Relaxed structures: ScAg11O18

A second Sc atom was put on Ag sites at different distances from the first, in Sc-doped Ag2O3. All runs used one cell of 30 atoms, in which the atoms and the lattice relaxed.

ScAg11O18 (P1), relaxed in HSE06:
30
Lattice="5.268 0.0448 5.7304 5.1854 0.0456 -5.6511 -5.171 6.3301 -0.0401" pbc="T T T"
O 2.647 3.243 -3.086
O 5.239 0.077 -2.072
Ag 4 2.649 -1.85
Ag 1.246 3.802 -1.862
O 2.799 1.064 -1.428
O 2.447 5.355 -1.393
Ag -1.352 5.761 -0.973
Ag 6.606 0.648 -0.828
O -0.176 4.224 -0.475
O 5.363 2.216 -0.318
Ag -1.205 2.573 0.003
Ag 6.491 3.864 0.059
O -2.758 5.293 0.414
O 8.028 1.109 0.544
O 2.683 3.187 0.738
Ag 1.369 0.579 0.982
Ag 3.898 5.8 0.984
O 0.212 2.152 1.426
O 5.099 4.283 1.439
Sc 4.272 2.329 1.589
O 5.167 0.265 1.693
Ag 1.289 3.76 1.925
O 2.776 1.045 2.354
O 2.458 5.339 2.374
Ag 6.644 0.67 2.932
Ag -1.363 5.795 2.852
O 5.497 2.252 3.337
O -0.147 4.239 3.314
O 2.677 3.166 4.498
O 5.259 0.073 5.471

ScAg11O18 (P1), relaxed in PBEsol:
30
Lattice="5.2646 0.0401 5.5816 5.1822 0.0432 -5.5047 -5.1724 6.3653 -0.0402" pbc="T T T"
O 2.636 3.264 -3.086
O 5.24 0.061 -2.092
Ag 3.988 2.654 -1.822
Ag 1.245 3.831 -1.826
O 2.777 1.077 -1.345
O 2.467 5.357 -1.306
Ag -1.348 5.786 -0.95
Ag 6.605 0.652 -0.825
O -0.154 4.255 -0.413
O 5.357 2.223 -0.323
Ag -1.205 2.581 -0.002
Ag 6.492 3.882 0.049
O -2.739 5.315 0.453
O 8.005 1.114 0.572
O 2.683 3.193 0.668
Ag 1.364 0.586 0.96
Ag 3.894 5.82 0.957
O 0.189 2.159 1.438
O 5.086 4.29 1.433
Sc 4.258 2.325 1.541
O 5.154 0.269 1.581
Ag 1.289 3.784 1.877
O 2.76 1.067 2.332
O 2.467 5.356 2.36
Ag -1.357 5.819 2.78
Ag 6.627 0.675 2.855
O 5.463 2.26 3.276
O -0.123 4.27 3.264
O 2.672 3.174 4.314
O 5.256 0.073 5.267

ScAg11O18 (P1), relaxed in r2SCAN:
30
Lattice="5.2949 0.041 5.5778 5.2078 0.0463 -5.4969 -5.1979 6.4024 -0.0434" pbc="T T T"
O 2.648 3.281 -3.082
O 5.268 0.064 -2.087
Ag 4.007 2.675 -1.819
Ag 1.253 3.852 -1.82
O 2.802 1.083 -1.348
O 2.473 5.394 -1.308
Ag -1.351 5.822 -0.952
Ag 6.637 0.657 -0.819
O -0.16 4.282 -0.413
O 5.389 2.241 -0.316
Ag -1.214 2.6 -0.002
Ag 6.528 3.909 0.05
O -2.758 5.348 0.445
O 8.056 1.123 0.568
O 2.701 3.213 0.663
Ag 1.369 0.588 0.96
Ag 3.919 5.857 0.956
O 0.199 2.172 1.43
O 5.115 4.319 1.437
Sc 4.278 2.347 1.548
O 5.183 0.272 1.586
Ag 1.301 3.805 1.873
O 2.781 1.071 2.332
O 2.475 5.39 2.352
Ag -1.362 5.855 2.776
Ag 6.663 0.677 2.859
O 5.502 2.273 3.28
O -0.133 4.294 3.255
O 2.693 3.2 4.308
O 5.289 0.067 5.263

ScAg11O18 (P1), relaxed in r2SCAN+D3(BJ)-ATM:
30
Lattice="5.2863 0.0398 5.5298 5.1987 0.0475 -5.4491 -5.1891 6.3988 -0.0447" pbc="T T T"
O 2.641 3.279 -3.07
O 5.26 0.063 -2.082
Ag 3.998 2.673 -1.807
Ag 1.252 3.851 -1.804
O 2.798 1.083 -1.332
O 2.469 5.39 -1.29
Ag -1.347 5.819 -0.945
Ag 6.625 0.657 -0.813
O -0.159 4.282 -0.401
O 5.383 2.241 -0.316
Ag -1.213 2.599 -0.003
Ag 6.519 3.907 0.048
O -2.753 5.344 0.448
O 8.045 1.123 0.567
O 2.697 3.21 0.643
Ag 3.915 5.853 0.948
Ag 1.366 0.588 0.953
O 0.199 2.17 1.423
O 5.106 4.315 1.432
Sc 4.267 2.345 1.538
O 5.171 0.272 1.562
Ag 1.301 3.803 1.856
O 2.774 1.071 2.323
O 2.471 5.387 2.336
Ag 6.649 0.676 2.836
Ag -1.359 5.851 2.753
O -0.133 4.292 3.23
O 5.491 2.269 3.262
O 2.691 3.2 4.255
O 5.283 0.062 5.205

ScAg5O9 (P1), close pair, relaxed in HSE06:
30
Lattice="5.25 0.0846 5.6865 5.1999 0.0835 -5.6387 -5.1216 6.2953 -0.0237" pbc="T T T"
O 2.696 3.293 -3.08
O 5.263 0.089 -2.086
Ag 1.287 3.824 -1.851
Ag 4.014 2.648 -1.832
O 2.814 1.096 -1.438
O 2.506 5.384 -1.37
Ag -1.272 5.774 -0.94
Ag 6.605 0.715 -0.836
O -0.144 4.215 -0.452
O 5.342 2.232 -0.325
Sc 6.266 4.25 -0.325
Ag -1.226 2.59 0.029
O -2.674 5.293 0.411
O 8.047 1.174 0.537
O 2.673 3.18 0.686
Ag 1.408 0.574 0.982
Ag 3.939 5.806 1.002
O 0.23 2.147 1.429
O 5.111 4.257 1.385
Sc 4.305 2.363 1.561
O 5.159 0.286 1.699
Ag 1.331 3.748 1.918
O 2.783 1.072 2.351
O 2.503 5.347 2.365
Ag 6.655 0.731 2.886
Ag -1.311 5.8 2.895
O 5.524 2.298 3.318
O -0.056 4.22 3.427
O 2.624 3.196 4.51
O 0.192 6.206 5.395

ScAg5O9 (P1), close pair, relaxed in PBEsol:
30
Lattice="5.2496 0.0777 5.5494 5.1913 0.0776 -5.4953 -5.1255 6.3311 -0.0274" pbc="T T T"
O 2.681 3.31 -3.078
O 0.131 6.398 -2.121
Ag 3.999 2.651 -1.806
Ag 1.278 3.848 -1.815
O 2.787 1.102 -1.347
O 2.514 5.384 -1.286
Ag -1.276 5.795 -0.912
Ag 6.601 0.713 -0.821
O -0.122 4.242 -0.382
O 5.358 2.255 -0.32
Sc 6.269 4.261 -0.319
Ag -1.223 2.6 0.029
O -2.668 5.299 0.446
O 8.03 1.175 0.569
O 2.682 3.187 0.614
Ag 1.397 0.575 0.972
Ag 3.935 5.82 0.978
O 0.202 2.151 1.434
O 5.11 4.257 1.384
Sc 4.286 2.362 1.525
O 5.144 0.293 1.592
Ag 1.331 3.771 1.86
O 2.759 1.104 2.341
O 2.505 5.361 2.356
Ag 6.634 0.729 2.823
Ag -1.318 5.824 2.813
O 5.486 2.299 3.279
O -0.055 4.246 3.322
O 2.632 3.226 4.342
O 0.201 6.224 5.201

ScAg5O9 (P1), close pair, relaxed in r2SCAN:
30
Lattice="5.2776 0.0809 5.5513 5.2169 0.0803 -5.4952 -5.1487 6.3654 -0.0281" pbc="T T T"
O 2.692 3.323 -3.078
O 0.134 6.443 -2.121
Ag 4.019 2.668 -1.807
Ag 1.287 3.868 -1.813
O 2.81 1.107 -1.355
O 2.521 5.419 -1.291
Ag -1.277 5.83 -0.914
Ag 6.633 0.72 -0.82
O -0.127 4.269 -0.386
O 5.384 2.272 -0.314
Sc 6.305 4.286 -0.312
Ag -1.232 2.618 0.025
O -2.683 5.332 0.444
O 8.078 1.184 0.563
O 2.701 3.206 0.612
Ag 1.406 0.579 0.971
Ag 3.959 5.858 0.984
O 0.214 2.164 1.426
O 5.135 4.288 1.396
Sc 4.307 2.384 1.537
O 5.171 0.298 1.598
Ag 1.342 3.791 1.857
O 2.781 1.107 2.342
O 2.512 5.395 2.35
Ag 6.668 0.734 2.827
Ag -1.32 5.858 2.816
O 5.522 2.31 3.289
O -0.057 4.268 3.328
O 2.647 3.248 4.337
O 0.207 6.256 5.207

ScAg5O9 (P1), middle pair, relaxed in HSE06:
30
Lattice="5.2193 -0.0051 5.6493 5.2548 -0.0107 -5.6843 -5.2465 6.3724 0.0204" pbc="T T T"
O 2.615 3.243 -3.068
O 0.018 6.348 -2.123
Ag 4.005 2.59 -1.909
Ag 1.237 3.796 -1.814
O 2.829 1.041 -1.406
O 2.488 5.355 -1.297
Ag 6.618 0.608 -0.897
Ag -1.394 5.751 -0.943
O 5.363 2.135 -0.397
O -0.196 4.214 -0.449
Ag -1.24 2.551 0.006
Ag 6.512 3.764 -0.012
O 8.01 1.03 0.464
O -2.812 5.326 0.452
Sc 3.615 5.398 0.648
O 2.733 3.411 0.756
Ag 1.317 0.536 0.957
O 5.115 4.168 1.331
O 0.2 2.134 1.42
Sc 4.297 2.289 1.545
O 5.144 0.235 1.624
Ag 1.227 3.779 1.945
O 2.768 1.04 2.301
O 2.347 5.383 2.365
Ag 6.612 0.627 2.89
Ag -1.442 5.822 2.857
O 5.452 2.199 3.308
O -0.226 4.237 3.294
O 2.608 3.152 4.423
O 5.142 0.012 5.395

ScAg5O9 (P1), middle pair, relaxed in PBEsol:
30
Lattice="5.2017 -0.0124 5.5074 5.2633 -0.0041 -5.5661 -5.2424 6.4005 0.0243" pbc="T T T"
O 2.601 3.255 -3.083
O 0.02 6.352 -2.151
Ag 3.996 2.6 -1.892
Ag 1.233 3.822 -1.798
O 2.811 1.06 -1.327
O 2.496 5.365 -1.281
Ag 6.615 0.609 -0.916
Ag -1.389 5.773 -0.923
O 5.365 2.145 -0.411
O -0.172 4.237 -0.393
Ag -1.235 2.555 0.002
Ag 6.52 3.784 -0.029
O 8.013 1.023 0.457
O -2.786 5.35 0.499
Sc 3.613 5.407 0.622
O 2.746 3.428 0.701
Ag 1.312 0.542 0.941
O 5.105 4.183 1.31
O 0.18 2.133 1.437
O 5.129 0.242 1.503
Sc 4.283 2.288 1.485
Ag 1.227 3.798 1.903
O 2.743 1.066 2.273
O 2.359 5.411 2.327
Ag 6.591 0.638 2.803
Ag -1.437 5.842 2.781
O 5.404 2.194 3.254
O -0.214 4.264 3.254
O 2.595 3.171 4.252
O 5.107 0.006 5.222

ScAg5O9 (P1), middle pair, relaxed in r2SCAN:
30
Lattice="5.2285 -0.0123 5.5075 5.2869 -0.0027 -5.5627 -5.2667 6.438 0.0218" pbc="T T T"
O 2.611 3.271 -3.082
O 0.019 6.399 -2.152
Ag 4.013 2.618 -1.895
Ag 1.24 3.844 -1.794
O 2.831 1.068 -1.328
O 2.506 5.401 -1.277
Ag 6.646 0.617 -0.911
Ag -1.392 5.811 -0.925
O 5.39 2.162 -0.407
O -0.178 4.266 -0.396
Ag -1.244 2.573 0.004
Ag 6.55 3.808 -0.028
O 8.05 1.034 0.464
O -2.805 5.381 0.49
Sc 3.638 5.445 0.626
O 2.759 3.445 0.694
Ag 1.315 0.542 0.941
O 5.131 4.209 1.319
O 0.189 2.147 1.431
O 5.157 0.242 1.507
Sc 4.301 2.306 1.491
Ag 1.238 3.818 1.902
O 2.765 1.069 2.273
O 2.367 5.441 2.328
Ag 6.623 0.638 2.81
Ag -1.442 5.878 2.777
O -0.223 4.286 3.243
O 5.439 2.206 3.256
O 2.61 3.187 4.251
O 5.138 -0.005 5.218

ScAg5O9 (P1), far pair, relaxed in HSE06:
30
Lattice="5.318 0.0913 5.7383 5.155 0.0906 -5.5825 -5.1245 6.2845 -0.0777" pbc="T T T"
O 2.648 3.216 -3.069
O 5.223 0.159 -2.034
Ag 4.003 2.666 -1.811
Ag 1.266 3.842 -1.839
O 2.778 1.088 -1.375
O 2.482 5.358 -1.397
Ag -1.303 5.74 -0.976
Ag 6.585 0.683 -0.766
O -0.121 4.246 -0.464
Sc -0.961 2.273 -0.339
O 5.386 2.272 -0.264
Ag 6.568 3.896 0.107
O -2.731 5.251 0.392
O 7.998 1.146 0.58
O 2.749 3.247 0.757
Ag 1.385 0.611 1.012
Ag 3.925 5.846 1.019
O 0.283 2.213 1.412
O 5.163 4.339 1.485
Sc 4.308 2.413 1.619
O 5.217 0.337 1.758
Ag 1.347 3.783 1.956
O 2.809 1.062 2.339
O 2.517 5.368 2.416
Ag -1.296 5.765 2.798
Ag 6.664 0.733 3.022
O -0.108 4.229 3.317
O 5.456 2.309 3.521
O 2.779 3.163 4.491
O 5.239 0.317 5.49

ScAg5O9 (P1), far pair, relaxed in PBEsol:
30
Lattice="5.3068 0.0849 5.6133 5.1466 0.0825 -5.4635 -5.1242 6.3157 -0.0735" pbc="T T T"
O 2.624 3.218 -3.072
O 5.217 0.141 -2.052
Ag 3.992 2.664 -1.792
Ag 1.259 3.858 -1.809
O 2.754 1.094 -1.303
O 2.5 5.349 -1.309
Ag -1.306 5.758 -0.947
Ag 6.58 0.679 -0.761
O -0.124 4.255 -0.407
Sc -0.968 2.277 -0.333
O 5.376 2.278 -0.274
Ag 6.555 3.907 0.103
O -2.718 5.27 0.446
O 7.973 1.157 0.601
O 2.742 3.248 0.686
Ag 1.373 0.62 0.999
Ag 3.915 5.857 1.002
O 0.25 2.228 1.413
O 5.149 4.34 1.479
O 5.196 0.334 1.647
Sc 4.284 2.402 1.572
Ag 1.34 3.807 1.907
O 2.788 1.084 2.336
O 2.523 5.364 2.416
Ag -1.293 5.787 2.745
Ag 6.646 0.737 2.94
O -0.085 4.259 3.281
O 5.418 2.318 3.43
O 2.777 3.171 4.348
O 5.226 0.316 5.315

ScAg5O9 (P1), far pair, relaxed in r2SCAN:
30
Lattice="5.3415 0.0862 5.6136 5.1702 0.0884 -5.4543 -5.1489 6.3504 -0.0809" pbc="T T T"
O 2.644 3.244 -3.072
O 5.247 0.141 -2.046
Ag 4.01 2.687 -1.787
Ag 1.269 3.883 -1.809
O 2.778 1.101 -1.308
O 2.507 5.387 -1.314
Ag -1.308 5.791 -0.953
Ag 6.611 0.686 -0.753
O -0.123 4.284 -0.406
Sc -0.976 2.295 -0.326
O 5.407 2.295 -0.265
Ag 6.595 3.935 0.105
O -2.737 5.301 0.431
O 8.023 1.165 0.605
O 2.76 3.266 0.685
Ag 1.38 0.621 1.002
Ag 3.941 5.895 1.002
O 0.262 2.238 1.412
O 5.176 4.369 1.483
Sc 4.307 2.424 1.581
O 5.23 0.337 1.656
Ag 1.354 3.826 1.908
O 2.812 1.085 2.334
O 2.534 5.4 2.409
Ag -1.294 5.82 2.738
Ag 6.685 0.74 2.949
O -0.089 4.284 3.277
O 5.459 2.334 3.437
O 2.803 3.193 4.342
O 5.261 0.318 5.319

ScAg5O9 (P1), far pair, relaxed in r2SCAN+D3(BJ)-ATM:
30
Lattice="5.3327 0.0846 5.5678 5.1587 0.0908 -5.407 -5.1384 6.3461 -0.0839" pbc="T T T"
O 2.64 3.245 -3.063
O 5.24 0.133 -2.04
Ag 4.001 2.687 -1.775
Ag 1.268 3.882 -1.795
O 2.775 1.102 -1.294
O 2.504 5.382 -1.294
Ag -1.303 5.786 -0.947
Ag 6.598 0.686 -0.746
O -0.122 4.281 -0.393
Sc -0.98 2.296 -0.319
O 5.399 2.294 -0.267
Ag 6.584 3.934 0.101
O -2.732 5.297 0.432
O 8.005 1.167 0.611
O 2.753 3.261 0.663
Ag 1.376 0.62 0.996
Ag 3.935 5.892 0.994
O 0.261 2.235 1.411
O 5.165 4.367 1.475
O 5.218 0.336 1.632
Sc 4.293 2.422 1.569
Ag 1.355 3.825 1.891
O 2.805 1.085 2.327
O 2.531 5.394 2.394
Ag -1.288 5.816 2.716
Ag 6.672 0.74 2.924
O -0.086 4.283 3.256
O 5.451 2.333 3.408
O 2.803 3.192 4.288
O 5.25 0.317 5.265
